Relaxed structures: CaSnO3

A uniaxial stress strained CaSnO3 along [0001]. Positive strain is tensile. The atoms and the rest of the lattice relaxed, so that the only stress is the imposed one.

CaSnO3 (R-3), relaxed in rev-vdW-DF2 (CP2K):
{"group": "R-3", "cell": {"a": 5.581, "c": 15.324}, "sites": [["Ca", "6c", 0, 0, 0.362], ["O", "18f", 0.0212, 0.6341, 0.4227], ["Sn", "6c", 0, 0, 0.1523]]}

CaSnO3 (R-3), -0.5% uniaxial strain along [0001], relaxed in PBEsol (VASP):
{"group": "R-3", "cell": {"a": 5.518, "c": 15.175}, "sites": [["Ca", "6c", 0, 0, 0.3628], ["O", "18f", 0.0207, 0.6321, 0.4231], ["Sn", "6c", 0, 0, 0.1537]]}

CaSnO3 (R-3), -0.5% uniaxial strain along [0001], relaxed in rev-vdW-DF2 (CP2K):
{"group": "R-3", "cell": {"a": 5.587, "c": 15.247}, "sites": [["Ca", "6c", 0, 0, 0.3623], ["O", "18f", 0.0213, 0.3872, 0.4225], ["Sn", "6c", 0, 0, 0.1521]]}

CaSnO3 (R-3), +0.5% uniaxial strain along [0001], relaxed in PBEsol (VASP):
{"group": "R-3", "cell": {"a": 5.506, "c": 15.327}, "sites": [["Ca", "6c", 0, 0, 0.3623], ["O", "18f", 0.0204, 0.6322, 0.4234], ["Sn", "6c", 0, 0, 0.1542]]}

CaSnO3 (R-3), +0.5% uniaxial strain along [0001], relaxed in rev-vdW-DF2 (CP2K):
{"group": "R-3", "cell": {"a": 5.575, "c": 15.4}, "sites": [["Ca", "6c", 0, 0, 0.3617], ["O", "18f", 0.021, 0.6341, 0.4228], ["Sn", "6c", 0, 0, 0.1526]]}

CaSnO3 (R-3), +1% uniaxial strain along [0001], relaxed in PBEsol (VASP):
{"group": "R-3", "cell": {"a": 5.5, "c": 15.404}, "sites": [["Ca", "6c", 0, 0, 0.3621], ["O", "18f", 0.0203, 0.6322, 0.4236], ["Sn", "6c", 0, 0, 0.1544]]}

CaSnO3 (R-3), +1% uniaxial strain along [0001], relaxed in rev-vdW-DF2 (CP2K):
{"group": "R-3", "cell": {"a": 5.569, "c": 15.477}, "sites": [["Ca", "6c", 0, 0, 0.3615], ["O", "18f", 0.0209, 0.3867, 0.423], ["Sn", "6c", 0, 0, 0.1528]]}

CaSnO3 (R-3), +1% uniaxial strain along [0001], other dimensions held, relaxed in PBEsol (VASP):
{"group": "R-3", "cell": {"a": 5.512, "c": 15.404}, "sites": [["Ca", "6c", 0, 0, 0.3623], ["O", "18f", 0.0203, 0.3882, 0.4236], ["Sn", "6c", 0, 0, 0.1544]]}

CaSnO3 (R-3), +1% uniaxial strain along [0001], other dimensions held, relaxed in rev-vdW-DF2 (CP2K):
{"group": "R-3", "cell": {"a": 5.581, "c": 15.477}, "sites": [["Ca", "6c", 0, 0, 0.3616], ["O", "18f", 0.0209, 0.3868, 0.423], ["Sn", "6c", 0, 0, 0.1528]]}
